Relaxed structures: La2NiO4

In La2NiO4, every O atom was replaced by S or Se. Each began in the structure of La2NiO4, and the atoms and the lattice relaxed within its symmetry.

La2NiS4 (Fmmm), spin-polarized, unstable to distortion according to a learned potential, relaxed in PBEsol:
{"group": "Fmmm", "cell": {"a": 6.216, "b": 6.223, "c": 14.689}, "sites": [["La", "8i", 0, 0, 0.3664], ["Ni", "4a", 0, 0, 0], ["S", "8e", 0.25, 0.25, 0], ["S", "8i", 0, 0, 0.1726]]}

La2NiS4 (Fmmm), spin-polarized, unstable to distortion according to a learned potential, relaxed in r2SCAN:
{"group": "Fmmm", "cell": {"a": 6.373, "b": 6.38, "c": 14.85}, "sites": [["La", "8i", 0, 0, 0.3664], ["Ni", "4a", 0, 0, 0], ["S", "8e", 0.25, 0.25, 0], ["S", "8i", 0, 0, 0.1742]]}

La2NiSe4 (Fmmm), spin-polarized, unstable to distortion according to a learned potential, relaxed in HSE06:
{"group": "Fmmm", "cell": {"a": 6.699, "b": 6.707, "c": 15.45}, "sites": [["La", "8i", 0, 0, 0.3665], ["Ni", "4a", 0, 0, 0], ["Se", "8e", 0.25, 0.25, 0], ["Se", "8i", 0, 0, 0.1758]]}

La2NiSe4 (Fmmm), spin-polarized, unstable to distortion according to a learned potential, relaxed in PBEsol:
{"group": "Fmmm", "cell": {"a": 6.53, "b": 6.542, "c": 15.269}, "sites": [["La", "8i", 0, 0, 0.3667], ["Ni", "4a", 0, 0, 0], ["Se", "8e", 0.25, 0.25, 0], ["Se", "8i", 0, 0, 0.1727]]}

La2NiSe4 (Fmmm), spin-polarized, unstable to distortion according to a learned potential, relaxed in r2SCAN:
{"group": "Fmmm", "cell": {"a": 6.685, "b": 6.694, "c": 15.466}, "sites": [["La", "8i", 0, 0, 0.3666], ["Ni", "4a", 0, 0, 0], ["Se", "8e", 0.25, 0.25, 0], ["Se", "8i", 0, 0, 0.1748]]}
